Relaxed structures from a DFT study of interstitial Cu in Nb2O5 (C2/c)

They can include metastable forms and reference structures, such as a clean host or a free molecule. Learned potentials proposed many of the starting structures, and made any amorphous part.

A periodic cell (CuNb48O120, charge +2, atomic moments summing to 1 μB), relaxed in r2SCAN:
169
Lattice="-12.7944 0 -0.0595 -3.5454 7.3394 -10.813 -3.5454 -7.3394 -10.813" pbc="T T T"
O -17.429 -0.385 -20.996
O -7.444 0.474 -20.264
O -10.254 -0.376 -19.621
O -12.77 0.271 -19.146
O -15.637 -0.274 -18.789
O -18.159 0.388 -18.276
O -11.743 -2.088 -18.247
Nb -9.942 -1.197 -17.567
Nb -6.387 -1.2 -17.554
O -8.158 -0.455 -17.575
Nb -16.308 1.283 -17.606
Nb -12.747 1.264 -17.617
O -14.535 2.001 -17.612
O -17.366 -2.078 -16.961
O -17.35 2.811 -16.958
O -10.962 0.357 -16.935
O -13.494 -0.276 -16.46
O -7.112 -2.734 -16.428
O -7.076 2.168 -16.418
O -16.321 0.28 -16.08
O -9.928 2.72 -16.059
O -9.937 -2.168 -16.028
O -12.466 -2.803 -15.552
O -12.445 2.079 -15.57
O -6.062 -0.362 -15.53
O -8.892 -4.446 -14.883
Nb -10.678 -3.707 -14.873
Nb -7.123 -3.716 -14.889
O -15.269 -1.993 -14.881
Nb -17.045 -1.248 -14.926
Nb -13.485 -1.245 -14.923
O -8.863 0.454 -14.883
Nb -10.651 1.176 -14.887
Nb -7.081 1.184 -14.879
O -15.254 2.889 -14.917
Nb -17.034 3.618 -14.898
Nb -13.469 3.62 -14.934
O -5.286 -2.812 -14.216
O -11.679 -0.363 -14.235
O -5.271 2.08 -14.203
O -11.673 4.532 -14.249
O -14.192 0.293 -13.755
O -14.204 5.166 -13.781
O -14.224 -4.624 -13.749
O -7.802 -2.169 -13.721
O -7.793 2.725 -13.72
O -17.036 -5.168 -13.395
O -17.043 -0.287 -13.38
O -10.643 2.174 -13.361
O -17.036 4.611 -13.37
O -10.663 -2.722 -13.339
O -13.179 -2.075 -12.869
O -13.159 2.825 -12.876
O -6.802 -4.543 -12.848
O -6.767 0.363 -12.831
O -6.765 5.253 -12.832
Nb -5.055 -3.624 -12.26
Nb -11.374 -6.106 -12.196
Nb -7.824 -6.104 -12.169
O -9.6 -5.355 -12.183
Nb -14.114 -3.635 -12.244
Nb -11.354 -1.161 -12.186
Nb -7.796 -1.171 -12.189
O -9.577 -0.439 -12.18
Nb -14.177 1.296 -12.233
Nb -4.961 1.266 -12.158
O -15.974 1.995 -12.223
Nb -11.349 3.73 -12.214
Nb -7.782 3.71 -12.186
O -9.568 4.447 -12.194
Nb -14.198 6.129 -12.245
Nb -4.965 6.156 -12.157
O -15.988 -2.981 -12.067
O -12.433 -4.549 -11.532
O -5.983 -2.075 -11.527
O -12.392 0.372 -11.541
O -5.984 2.803 -11.506
O -12.385 5.258 -11.547
O -14.916 -0.257 -11.066
O -14.909 4.607 -11.06
O -8.504 -2.722 -11.03
O -8.508 2.171 -11.019
O -8.526 7.041 -11.018
O -14.982 -5.104 -10.914
O -11.37 -7.073 -10.653
O -5.033 -4.617 -10.668
O -11.379 -2.171 -10.666
O -11.346 2.744 -10.667
O -4.938 0.269 -10.624
O -4.961 5.178 -10.62
O -13.875 2.093 -10.171
O -7.506 -5.27 -10.136
Cu -16.063 -3.71 -10.075
O -13.888 -2.762 -10.135
O -7.473 -0.362 -10.133
O -7.479 4.526 -10.135
Nb -5.722 -6.182 -9.469
O -10.305 -4.423 -9.498
Nb -12.09 -3.697 -9.474
Nb -8.516 -3.705 -9.495
Nb -5.7 -1.233 -9.457
Nb -14.82 -1.116 -9.481
O -10.285 0.461 -9.493
Nb -12.042 1.235 -9.511
Nb -8.498 1.196 -9.483
O -3.89 2.906 -9.457
Nb -14.902 3.629 -9.521
Nb -5.676 3.63 -9.46
O -10.285 5.313 -9.479
Nb -12.05 6.046 -9.492
Nb -8.505 6.053 -9.479
Nb -14.873 -6.294 -9.425
O -3.863 -2.009 -9.41
O -13.115 -5.25 -8.827
O -6.689 -2.799 -8.834
O -13.08 -0.331 -8.832
O -6.7 2.086 -8.809
O -13.102 4.534 -8.846
O -2.866 -4.555 -8.318
O -9.218 -2.163 -8.34
O -2.86 0.311 -8.288
O -9.227 2.726 -8.32
O -2.822 5.188 -8.297
O -5.674 -5.158 -7.959
O -12.062 2.189 -7.963
O -12.071 -2.713 -7.944
O -5.67 -0.271 -7.922
O -5.673 4.612 -7.923
O -8.188 -4.528 -7.453
O -14.597 2.815 -7.465
O -14.588 -2.068 -7.433
O -8.188 0.364 -7.44
Nb -6.393 -3.63 -6.771
O -4.596 -2.898 -6.753
Nb -12.776 -1.177 -6.762
Nb -9.214 -1.182 -6.801
O -10.993 -0.447 -6.787
Nb -6.408 1.281 -6.756
O -4.613 2.003 -6.752
Nb -12.794 3.719 -6.789
Nb -9.229 3.714 -6.785
O -11.011 4.449 -6.785
Nb -2.811 -3.585 -6.696
Nb -2.833 1.296 -6.732
O -7.409 -2.084 -6.125
O -13.816 0.369 -6.146
O -7.428 2.814 -6.107
O -9.931 -2.732 -5.651
O -3.539 -0.273 -5.59
O -9.946 2.166 -5.626
O -12.792 2.727 -5.264
O -12.772 -2.163 -5.236
O -6.39 0.284 -5.231
O -8.907 -0.37 -4.754
O -2.506 -2.81 -4.707
O -2.525 2.091 -4.712
O -5.318 -1.995 -4.072
Nb -7.099 -1.269 -4.083
Nb -3.536 -1.257 -4.056
O -11.722 0.444 -4.102
Nb -13.501 1.172 -4.109
Nb -9.931 1.158 -4.109
O -1.737 -0.357 -3.388
O -8.155 2.086 -3.412
O -4.275 0.271 -2.9
O -7.111 -0.284 -2.539
O -9.638 0.354 -2.05
O -12.427 -0.456 -1.397
O -2.459 0.358 -0.699

A periodic cell (CuNb48O120, charge +5), relaxed in r2SCAN:
169
Lattice="-12.7944 0 -0.0595 -3.5454 7.3394 -10.813 -3.5454 -7.3394 -10.813" pbc="T T T"
O -17.449 -0.375 -21.02
O -7.441 0.446 -20.284
Nb -18.429 0.966 -20.154
O -10.239 -0.363 -19.609
O -12.763 0.277 -19.153
O -15.688 -0.271 -18.798
O -18.215 0.413 -18.266
O -11.745 -2.09 -18.246
O -8.161 -0.46 -17.559
Nb -12.725 1.247 -17.614
Nb -16.282 1.308 -17.611
O -14.525 2.008 -17.599
Nb -6.413 -1.254 -17.522
Nb -9.935 -1.217 -17.545
O -17.36 2.809 -16.984
O -17.383 -2.091 -16.949
O -10.969 0.341 -16.923
O -13.511 -0.288 -16.478
O -7.079 2.151 -16.473
O -7.148 -2.767 -16.429
O -16.323 0.278 -16.082
O -9.933 -2.177 -16
O -9.931 2.714 -16.037
O -12.47 -2.809 -15.555
O -12.443 2.06 -15.559
O -6.075 -0.374 -15.523
O -8.918 -4.471 -14.878
Nb -10.72 -3.701 -14.861
Nb -7.187 -3.731 -14.873
O -15.281 -2.009 -14.861
Nb -17.032 -1.207 -14.94
Nb -13.508 -1.236 -14.932
O -8.862 0.455 -14.864
Nb -10.652 1.167 -14.873
Nb -7.083 1.198 -14.904
O -15.261 2.873 -14.917
Nb -17.03 3.608 -14.896
Nb -13.472 3.603 -14.943
O -5.249 -2.821 -14.163
O -11.689 -0.392 -14.203
O -5.285 2.07 -14.212
O -11.673 4.514 -14.247
O -14.274 -4.637 -13.799
O -14.197 0.3 -13.777
O -14.211 5.157 -13.808
O -7.797 -2.182 -13.718
O -7.789 2.732 -13.738
O -17.037 -5.193 -13.36
O -17.047 -0.289 -13.373
O -17.051 4.606 -13.375
O -10.698 -2.751 -13.306
O -10.651 2.154 -13.344
O -13.227 -2.087 -12.897
O -13.168 2.827 -12.878
O -6.813 -4.554 -12.804
O -6.782 0.356 -12.826
O -6.77 5.255 -12.817
Nb -14.066 -3.68 -12.303
Nb -5.161 -3.655 -12.34
Nb -14.19 1.306 -12.252
Nb -14.208 6.107 -12.267
Nb -11.367 -6.167 -12.226
O -9.609 -5.364 -12.157
Nb -11.393 -1.152 -12.199
Nb -7.8 -1.16 -12.191
Nb -4.966 1.262 -12.15
O -15.991 1.997 -12.227
Nb -11.347 3.742 -12.229
Nb -7.777 3.695 -12.191
O -9.57 4.438 -12.188
Nb -7.867 -6.186 -12.114
O -9.613 -0.484 -12.133
Nb -4.965 6.157 -12.144
O -16.001 -3.035 -11.939
O -12.398 0.383 -11.558
O -12.487 -4.583 -11.533
O -6.009 -2.103 -11.534
O -5.996 2.793 -11.499
O -12.389 5.259 -11.544
O -14.914 -0.252 -11.076
O -14.914 4.6 -11.074
O -8.527 -2.731 -11.028
O -8.515 2.152 -11.025
O -8.51 7.026 -10.986
O -15.03 -5.092 -10.9
O -11.38 -7.085 -10.655
O -11.639 -2.197 -10.665
O -11.351 2.753 -10.662
O -4.916 0.237 -10.626
O -4.973 5.173 -10.611
O -4.828 -4.452 -10.517
O -7.402 -5.217 -10.153
Cu -15.935 -3.675 -10.156
O -13.89 2.083 -10.169
O -14.174 -2.86 -10.099
O -7.468 -0.381 -10.134
O -7.488 4.513 -10.118
O -10.31 -4.432 -9.474
Nb -12.075 -3.748 -9.463
Nb -8.505 -3.681 -9.486
Nb -5.727 -1.24 -9.471
O -10.291 0.446 -9.489
Nb -8.507 1.204 -9.475
Nb -12.024 1.268 -9.532
Nb -14.901 3.628 -9.531
O -10.285 5.304 -9.456
Nb -12.051 6.034 -9.492
Nb -5.714 -6.186 -9.441
O -3.841 -2.079 -9.418
Nb -14.864 -0.963 -9.42
O -3.89 2.902 -9.448
Nb -5.669 3.622 -9.449
Nb -8.503 6.005 -9.423
O -13.092 -0.348 -8.851
O -13.14 -5.272 -8.818
O -6.7 -2.808 -8.821
O -6.702 2.07 -8.809
O -13.11 4.528 -8.846
O -2.92 -4.503 -8.432
O -9.228 -2.169 -8.356
O -2.957 0.337 -8.279
O -9.233 2.72 -8.323
O -2.82 5.197 -8.296
O -12.118 -2.73 -7.958
O -12.08 2.174 -7.956
O -5.664 -5.184 -7.919
O -5.667 -0.295 -7.934
O -5.681 4.603 -7.908
O -14.614 2.808 -7.456
O -8.18 -4.535 -7.447
O -14.618 -2.053 -7.424
O -8.187 0.345 -7.438
Nb -6.403 -3.657 -6.76
O -4.594 -2.899 -6.761
Nb -12.783 -1.18 -6.756
Nb -9.227 -1.2 -6.8
O -10.997 -0.461 -6.787
Nb -6.436 1.266 -6.756
Nb -12.801 3.704 -6.78
Nb -9.246 3.692 -6.772
O -11.02 4.438 -6.777
Nb -2.824 -3.552 -6.676
Nb -2.859 1.341 -6.668
O -4.628 2.004 -6.738
O -7.408 -2.097 -6.115
O -13.831 0.36 -6.144
O -7.434 2.802 -6.106
O -9.927 -2.758 -5.668
O -3.554 -0.279 -5.584
O -9.948 2.147 -5.638
O -12.786 -2.174 -5.24
O -6.4 0.268 -5.231
O -12.813 2.716 -5.249
O -8.913 -0.395 -4.765
O -2.523 -2.824 -4.74
O -2.55 2.087 -4.692
O -5.313 -2.011 -4.064
Nb -7.083 -1.303 -4.108
O -11.73 0.416 -4.105
Nb -9.928 1.119 -4.126
Nb -13.488 1.157 -4.099
Nb -3.531 -1.249 -4.046
O -1.747 -0.365 -3.386
O -8.182 2.078 -3.412
O -4.284 0.27 -2.89
O -7.111 -0.302 -2.547
O -9.653 0.348 -2.067
O -12.429 -0.463 -1.411
O -2.417 0.402 -0.681

A periodic cell (CuNb48O120, charge +4, atomic moments summing to 0.9 μB), relaxed in r2SCAN:
169
Lattice="-12.7944 0 -0.0595 -3.5454 7.3394 -10.813 -3.5454 -7.3394 -10.813" pbc="T T T"
O -17.449 -0.372 -21.013
O -7.447 0.453 -20.275
Nb -18.432 0.983 -20.165
O -10.249 -0.372 -19.617
O -12.767 0.273 -19.151
O -15.677 -0.269 -18.798
O -18.204 0.41 -18.269
O -11.745 -2.092 -18.246
Nb -9.942 -1.21 -17.557
O -8.161 -0.462 -17.566
Nb -16.291 1.297 -17.605
Nb -12.735 1.253 -17.617
O -14.53 2.005 -17.602
Nb -6.408 -1.24 -17.53
O -17.38 -2.088 -16.955
O -17.36 2.809 -16.978
O -10.969 0.346 -16.928
O -13.509 -0.286 -16.475
O -7.075 2.156 -16.458
O -7.14 -2.759 -16.431
O -16.327 0.271 -16.084
O -9.936 -2.174 -16.014
O -9.932 2.717 -16.047
O -12.469 -2.805 -15.554
O -12.445 2.067 -15.565
O -6.072 -0.372 -15.527
O -8.904 -4.457 -14.873
Nb -10.701 -3.704 -14.864
Nb -7.155 -3.722 -14.877
O -15.276 -2.005 -14.86
Nb -17.04 -1.237 -14.929
Nb -13.499 -1.24 -14.931
O -8.862 0.455 -14.876
Nb -10.653 1.169 -14.879
Nb -7.082 1.191 -14.897
O -15.26 2.878 -14.918
Nb -17.034 3.61 -14.897
Nb -13.473 3.608 -14.943
O -5.27 -2.822 -14.185
O -11.685 -0.381 -14.218
O -5.278 2.073 -14.208
O -11.673 4.524 -14.25
O -14.26 -4.629 -13.776
O -14.194 0.303 -13.774
O -14.213 5.164 -13.803
O -7.801 -2.177 -13.719
O -7.788 2.731 -13.735
O -17.036 -5.176 -13.378
O -17.045 -0.291 -13.376
O -10.649 2.164 -13.353
O -17.047 4.607 -13.375
O -10.688 -2.735 -13.32
O -13.212 -2.077 -12.882
O -13.165 2.833 -12.879
O -6.811 -4.553 -12.807
O -6.776 0.358 -12.832
O -6.768 5.254 -12.827
Nb -14.073 -3.66 -12.279
Nb -5.142 -3.665 -12.287
Nb -14.209 6.115 -12.262
Nb -11.374 -6.145 -12.217
O -9.611 -5.361 -12.168
Nb -11.375 -1.154 -12.189
Nb -7.798 -1.165 -12.19
O -9.596 -0.461 -12.153
Nb -14.182 1.305 -12.25
Nb -4.962 1.259 -12.154
O -15.984 1.997 -12.227
Nb -11.346 3.743 -12.232
Nb -7.777 3.698 -12.19
O -9.567 4.444 -12.195
Nb -4.965 6.158 -12.152
Nb -7.86 -6.164 -12.13
O -15.995 -3.028 -11.931
O -12.396 0.383 -11.555
O -12.471 -4.567 -11.53
O -5.997 -2.093 -11.534
O -5.989 2.793 -11.504
O -12.389 5.262 -11.548
O -14.911 -0.25 -11.076
O -14.915 4.606 -11.071
O -8.517 -2.725 -11.029
O -8.511 2.161 -11.023
O -8.525 7.024 -11.004
O -15.023 -5.08 -10.886
O -11.38 -7.08 -10.656
O -11.527 -2.185 -10.664
O -11.344 2.758 -10.666
O -4.92 -4.535 -10.576
O -4.916 0.24 -10.626
O -4.968 5.175 -10.617
O -13.884 2.09 -10.172
O -7.464 -5.249 -10.142
Cu -15.949 -3.677 -10.138
O -14.045 -2.814 -10.107
O -7.46 -0.375 -10.13
O -7.483 4.518 -10.127
Nb -5.723 -6.177 -9.457
O -10.315 -4.425 -9.483
Nb -12.09 -3.724 -9.462
Nb -8.515 -3.694 -9.492
Nb -5.713 -1.242 -9.467
O -10.285 0.453 -9.493
Nb -8.499 1.2 -9.478
Nb -12.02 1.269 -9.533
O -3.889 2.903 -9.453
Nb -14.902 3.629 -9.53
Nb -5.67 3.626 -9.456
O -10.285 5.307 -9.459
Nb -12.049 6.039 -9.494
O -3.835 -2.08 -9.417
Nb -14.829 -1.01 -9.445
Nb -8.5 6.024 -9.445
O -13.138 -5.258 -8.818
O -6.694 -2.808 -8.831
O -13.084 -0.338 -8.847
O -6.699 2.076 -8.81
O -13.109 4.533 -8.85
O -2.92 -4.501 -8.418
O -9.223 -2.164 -8.352
O -2.929 0.313 -8.281
O -9.229 2.721 -8.322
O -2.82 5.196 -8.297
O -12.069 2.183 -7.963
O -5.674 -5.177 -7.934
O -12.101 -2.72 -7.947
O -5.665 -0.291 -7.931
O -5.677 4.604 -7.915
O -8.186 -4.531 -7.45
O -14.608 2.807 -7.464
O -14.605 -2.06 -7.421
O -8.185 0.354 -7.44
Nb -6.402 -3.647 -6.767
O -4.596 -2.899 -6.757
Nb -12.777 -1.179 -6.753
Nb -9.221 -1.193 -6.803
O -10.994 -0.454 -6.784
Nb -6.425 1.272 -6.759
Nb -12.799 3.711 -6.786
Nb -9.241 3.7 -6.778
O -11.018 4.444 -6.782
Nb -2.82 -3.561 -6.686
Nb -2.849 1.321 -6.695
O -4.622 2.003 -6.742
O -7.409 -2.091 -6.119
O -13.827 0.363 -6.146
O -7.431 2.806 -6.105
O -9.929 -2.748 -5.664
O -3.547 -0.274 -5.583
O -9.949 2.155 -5.632
O -12.805 2.72 -5.259
O -12.777 -2.168 -5.232
O -6.394 0.275 -5.232
O -8.91 -0.382 -4.76
O -2.518 -2.819 -4.734
O -2.541 2.09 -4.701
O -5.315 -2.003 -4.069
Nb -7.089 -1.286 -4.101
O -11.728 0.428 -4.105
Nb -9.931 1.134 -4.12
Nb -13.493 1.166 -4.104
Nb -3.533 -1.252 -4.049
O -1.745 -0.358 -3.388
O -8.174 2.082 -3.411
O -4.285 0.271 -2.895
O -7.113 -0.295 -2.543
O -9.65 0.351 -2.061
O -12.431 -0.457 -1.407
O -2.44 0.382 -0.69

A periodic cell (CuNb20O50, charge +2, atomic moments summing to 1 μB), relaxed in r2SCAN:
71
Lattice="6.3972 -7.3394 0.0298 -7.8231 -2.4465 5.3619 -4.9713 -7.3394 -5.4214" pbc="T T T"
Nb -0.7 -13.437 -4.052
O -5.349 -6.865 -4.066
Nb -3.566 -6.112 -4.105
Nb -3.642 -11.004 -4.044
O -1.791 -15.004 -3.449
O -1.803 -10.117 -3.357
O 2.097 -11.926 -2.9
O -4.349 -9.523 -2.849
O -0.688 -7.489 -2.668
O -7.14 -10.027 -2.596
O -0.748 -12.481 -2.498
O -3.271 -11.855 -2.027
O 3.125 -9.393 -2
O -3.257 -6.982 -2.043
Nb -7.9 -8.403 -1.571
Nb -4.294 -13.414 -1.438
O -6.066 -12.639 -1.374
Nb 2.084 -10.953 -1.358
O 0.301 -10.217 -1.358
Nb -4.285 -8.476 -1.352
O -6.104 -7.767 -1.388
Nb -1.471 -6.059 -1.373
O 0.328 -5.308 -1.361
Nb -1.476 -10.962 -1.332
Nb 2.122 -5.935 -1.196
O -2.494 -14.265 -0.747
O -8.891 -11.838 -0.745
O -2.565 -9.443 -0.679
O -2.497 -4.525 -0.732
O 3.934 -6.928 -0.636
O -5.016 -14.94 -0.256
O 1.372 -7.59 -0.215
O -5.028 -5.152 -0.236
O 1.385 -2.69 -0.157
O -5.157 -9.895 -0.011
O -7.966 -9.459 0.012
O -1.465 -7.077 0.13
O -7.848 -14.338 0.18
O -1.433 -11.948 0.205
O -1.45 -2.145 0.168
O -3.974 -12.584 0.641
O -10.407 -10.139 0.619
O -3.992 -2.795 0.636
O -3.991 -7.638 0.687
O 2.413 -5.214 0.725
Cu -6.629 -8.878 1.154
O -6.797 -11.69 1.324
Nb -8.65 -11.097 1.266
O -0.434 -9.329 1.304
Nb 1.34 -8.606 1.29
O -6.778 -6.943 1.335
Nb -8.573 -6.113 1.319
Nb -4.962 -6.051 1.34
O -0.412 -4.448 1.318
Nb -2.181 -3.671 1.301
Nb -4.952 -11.134 1.395
Nb -2.207 -8.58 1.35
O -9.609 -7.654 1.928
O -3.186 -10.143 2.004
O -3.214 -5.222 1.99
O 0.65 -7.05 2.453
O -5.786 -4.608 2.48
O -5.616 -9.453 2.591
O -8.582 -5.142 2.843
O -2.172 -7.573 2.875
O -4.725 -2.069 3.298
O -4.691 -6.915 3.396
O -1.106 -10.199 4.043
Nb -2.861 -6.042 4.035
Nb -5.727 -3.584 4.005
Nb -2.888 -10.904 4.053

A periodic cell (CuNb20O50, charge +5), relaxed in r2SCAN:
71
Lattice="6.3972 -7.3394 0.0298 -7.8231 -2.4465 5.3619 -4.9713 -7.3394 -5.4214" pbc="T T T"
Nb -0.697 -13.61 -4.192
Nb -3.595 -10.955 -4.055
O -5.328 -6.949 -4.057
Nb -3.597 -6.123 -4.043
O -1.739 -15.039 -3.392
O -1.712 -10.173 -3.349
O 2.161 -11.929 -2.882
O -4.246 -9.507 -2.846
O -0.6 -12.595 -2.529
O -7.081 -10.053 -2.497
O -0.73 -7.637 -2.506
O 3.139 -9.395 -2.04
O -3.239 -6.96 -2.019
O -3.234 -11.841 -1.826
Nb -1.06 -11.014 -1.677
Nb -4.339 -13.509 -1.398
O -6.062 -12.674 -1.389
Nb -7.856 -8.521 -1.395
Nb -1.372 -6.104 -1.372
O 0.36 -5.278 -1.357
Nb 2.279 -11.091 -1.256
O 0.522 -10.149 -1.31
Nb -4.281 -8.432 -1.345
O -6.054 -7.806 -1.338
Nb 2.126 -5.96 -1.202
O -2.475 -14.307 -0.677
O -8.909 -11.855 -0.727
O -2.412 -9.509 -0.704
O 3.946 -7.013 -0.689
O -2.395 -4.546 -0.691
O -5.003 -14.947 -0.209
O 1.428 -7.584 -0.186
O -5.016 -5.184 -0.238
O 1.388 -2.697 -0.182
O -4.839 -10.199 -0.142
Cu -3.198 -11.012 -0.016
O -1.555 -11.819 0.114
O -7.819 -14.428 0.16
O -7.776 -9.49 0.184
O -1.392 -7.072 0.18
O -1.386 -2.192 0.184
O -10.397 -10.129 0.637
O -3.986 -12.51 0.678
O -3.918 -7.707 0.653
O 2.456 -5.214 0.722
O -3.882 -2.82 0.671
Nb -8.675 -10.923 1.232
O -6.916 -11.865 1.284
Nb 1.451 -8.636 1.31
O -6.735 -6.869 1.288
Nb -8.508 -6.245 1.288
Nb -4.931 -6.153 1.342
O -0.33 -9.34 1.364
Nb -2.056 -8.511 1.372
O -0.332 -4.461 1.384
Nb -2.11 -3.716 1.412
Nb -5.333 -11.004 1.65
O -3.159 -10.177 1.801
O -9.552 -7.715 1.964
O -3.161 -5.262 2.003
O -5.709 -4.62 2.443
O -5.791 -9.419 2.501
O 0.717 -7.048 2.454
O -8.546 -5.167 2.79
O -2.139 -7.625 2.937
O -4.654 -6.974 3.367
O -4.658 -2.071 3.363
Nb -2.798 -11.06 4.024
O -1.091 -10.214 4.012
Nb -5.707 -3.616 3.953
Nb -2.872 -6.037 4.085

A periodic cell (CuNb20O50, charge +4, atomic moments summing to 0.9 μB), relaxed in r2SCAN:
71
Lattice="6.3972 -7.3394 0.0298 -7.8231 -2.4465 5.3619 -4.9713 -7.3394 -5.4214" pbc="T T T"
Nb -0.664 -13.632 -4.195
O -5.297 -6.959 -4.066
Nb -3.554 -6.133 -4.066
Nb -3.578 -10.993 -4.049
O -1.715 -15.058 -3.405
O -1.688 -10.184 -3.364
O 2.177 -11.955 -2.881
O -4.228 -9.529 -2.851
O -0.571 -12.612 -2.542
O -7.061 -10.065 -2.512
O -0.711 -7.641 -2.518
O 3.157 -9.411 -2.032
O -3.217 -6.982 -2.022
O -3.206 -11.878 -1.935
Nb -1.069 -11.049 -1.678
Nb -4.296 -13.496 -1.431
O -6.033 -12.682 -1.398
Nb -7.834 -8.529 -1.403
Nb -1.373 -6.123 -1.363
O 0.369 -5.294 -1.359
Nb 2.274 -11.087 -1.275
O 0.517 -10.172 -1.316
Nb -4.254 -8.458 -1.346
O -6.028 -7.825 -1.346
Nb 2.135 -5.956 -1.194
O -2.455 -14.319 -0.697
O -8.874 -11.863 -0.736
O -2.391 -9.518 -0.704
O 3.971 -7.006 -0.689
O -2.39 -4.561 -0.701
O -4.972 -14.947 -0.214
O 1.447 -7.618 -0.204
O -4.985 -5.204 -0.237
O 1.427 -2.711 -0.171
O -4.826 -10.188 -0.134
Cu -3.181 -11.023 -0.02
O -1.533 -11.853 0.099
O -7.806 -14.422 0.168
O -7.763 -9.499 0.171
O -1.389 -7.094 0.178
O -1.387 -2.204 0.166
O -10.359 -10.141 0.634
O -3.963 -12.526 0.669
O -3.905 -7.725 0.663
O 2.465 -5.247 0.717
O -3.878 -2.838 0.671
Nb -8.625 -10.955 1.236
O -6.868 -11.869 1.281
Nb 1.457 -8.647 1.304
O -6.726 -6.873 1.276
Nb -8.501 -6.238 1.285
Nb -4.921 -6.171 1.338
O -0.322 -9.356 1.366
Nb -2.061 -8.547 1.397
O -0.324 -4.476 1.352
Nb -2.104 -3.726 1.395
Nb -5.284 -10.985 1.647
O -3.15 -10.162 1.907
O -9.537 -7.72 1.957
O -3.147 -5.27 1.997
O 0.732 -7.071 2.443
O -5.693 -4.635 2.446
O -5.789 -9.426 2.511
O -8.524 -5.174 2.79
O -2.111 -7.627 2.942
O -4.641 -6.983 3.369
O -4.633 -2.092 3.361
Nb -2.779 -11.042 4.015
O -1.059 -10.225 4.038
Nb -5.678 -3.635 3.962
Nb -2.839 -6.053 4.08

A periodic cell (CuNb20O50, charge +2, atomic moments summing to 1 μB), relaxed in r2SCAN:
71
Lattice="6.3972 -7.3394 0.0298 -7.8231 -2.4465 5.3619 -4.9713 -7.3394 -5.4214" pbc="T T T"
Nb -0.705 -13.498 -4.055
Nb -3.56 -11.066 -4.083
Nb -3.549 -6.136 -4.104
O -5.329 -6.89 -4.048
O -1.752 -15.042 -3.429
O -1.764 -10.153 -3.394
O 2.141 -11.93 -2.908
O -4.294 -9.52 -2.925
O -7.09 -10.044 -2.584
O -0.724 -7.589 -2.554
O -0.723 -12.52 -2.512
O -3.239 -6.966 -2.056
O -3.243 -11.873 -2.039
O 3.137 -9.385 -2.012
Nb -7.917 -8.516 -1.492
Nb -4.266 -13.428 -1.434
O -6.033 -12.67 -1.375
Nb -1.432 -10.992 -1.361
Nb 2.126 -10.967 -1.361
O 0.339 -10.242 -1.368
Nb -4.183 -8.516 -1.428
Nb -1.42 -6.06 -1.362
Nb 2.146 -6.026 -1.309
O 0.363 -5.322 -1.346
O -6.059 -7.87 -1.249
O -2.452 -14.308 -0.731
O -8.863 -11.872 -0.747
O -2.506 -9.445 -0.714
O 3.946 -6.959 -0.687
O -2.467 -4.523 -0.732
O -4.973 -14.965 -0.258
O 1.419 -7.624 -0.243
O -4.999 -5.166 -0.249
O 1.406 -2.729 -0.189
O -5.053 -9.995 -0.1
O -7.9 -9.509 0.097
O -7.807 -14.389 0.176
O -1.422 -11.973 0.18
O -1.448 -7.066 0.15
O -1.423 -2.15 0.15
O -3.948 -12.62 0.644
O -10.367 -10.154 0.63
O -3.958 -2.807 0.643
Cu -6.13 -8.611 0.749
O -3.954 -7.654 0.678
O 2.448 -5.259 0.687
O -6.767 -11.759 1.314
Nb -8.587 -11.072 1.308
O -0.39 -9.334 1.296
Nb -2.168 -8.591 1.346
Nb 1.388 -8.613 1.287
Nb -8.527 -6.157 1.308
Nb -4.871 -6.013 1.346
O -0.366 -4.461 1.321
Nb -2.112 -3.659 1.293
Nb -4.949 -11.185 1.38
O -6.716 -6.925 1.364
O -9.558 -7.691 1.93
O -3.191 -10.139 1.996
O -3.161 -5.221 1.987
O -5.735 -9.445 2.435
O 0.696 -7.069 2.457
O -5.753 -4.609 2.476
O -8.559 -5.152 2.819
O -2.139 -7.596 2.87
O -4.684 -2.1 3.323
O -4.652 -6.965 3.381
Nb -2.842 -10.921 4.016
O -1.068 -10.208 4.044
Nb -5.698 -3.632 4.032
Nb -2.837 -6.072 4.062

A periodic cell (CuNb20O50, charge +5), relaxed in HSE06:
71
Lattice="6.3972 -7.3394 0.0298 -7.8231 -2.4465 5.3619 -4.9713 -7.3394 -5.4214" pbc="T T T"
Nb -3.527 -10.984 -4.09
O -5.312 -6.803 -4.073
Nb -0.757 -13.512 -4.018
Nb -3.524 -6.358 -3.908
O -1.74 -14.999 -3.382
O -1.73 -10.111 -3.394
O 2.063 -11.801 -3.045
O -4.214 -9.481 -2.886
O -0.763 -12.497 -2.557
O -7.147 -10.058 -2.642
O -0.759 -7.595 -2.635
O -3.253 -11.891 -2.107
O -3.291 -6.937 -2.057
O 3.114 -9.412 -1.961
Nb -4.07 -13.457 -1.469
Nb -1.459 -10.968 -1.364
Nb -7.808 -8.605 -1.425
Nb -4.268 -8.572 -1.355
O -6.053 -7.909 -1.38
Nb -1.409 -6.022 -1.4
Nb 2.155 -10.896 -1.313
O 0.349 -10.356 -1.306
O 0.373 -5.396 -1.304
Nb 2.11 -6.137 -1.2
O -6.04 -12.866 -1.111
O -8.857 -11.905 -0.768
O -2.536 -14.393 -0.716
O -2.463 -9.439 -0.732
O 3.99 -6.96 -0.671
O -2.468 -4.544 -0.743
O -4.95 -5.185 -0.252
O -4.965 -10.043 -0.18
O 1.457 -2.704 -0.168
O -5.065 -14.845 -0.054
O 1.475 -7.595 -0.106
O -1.717 -11.998 0.101
O -7.842 -9.583 0.068
O -1.462 -7.057 0.074
O -1.443 -2.17 0.125
O -7.647 -14.216 0.209
Cu -5.985 -13.451 0.642
O -10.358 -10.132 0.596
O -3.973 -2.808 0.606
O -4.253 -12.629 0.706
O -3.959 -7.658 0.65
O 2.557 -5.176 0.652
Nb -4.999 -6.141 1.233
O -6.698 -11.843 1.323
Nb -8.542 -11.067 1.285
O -0.352 -9.26 1.299
Nb -2.106 -8.503 1.266
O -6.787 -6.799 1.281
Nb -8.553 -6.184 1.326
Nb -2.1 -3.688 1.28
Nb -4.905 -10.761 1.442
Nb 1.425 -8.668 1.377
O -0.34 -4.348 1.366
O -3.178 -10.098 1.975
O -9.594 -7.694 1.986
O -3.119 -5.236 2.018
O -5.771 -9.47 2.542
O 0.69 -7.074 2.5
O -5.647 -4.652 2.476
O -2.133 -7.583 2.785
O -8.625 -5.144 2.761
O -4.676 -2.113 3.303
O -4.647 -7.014 3.398
Nb -3.069 -6.088 3.849
Nb -2.835 -10.952 4.045
O -1.056 -10.325 4.014
Nb -5.683 -3.659 3.951
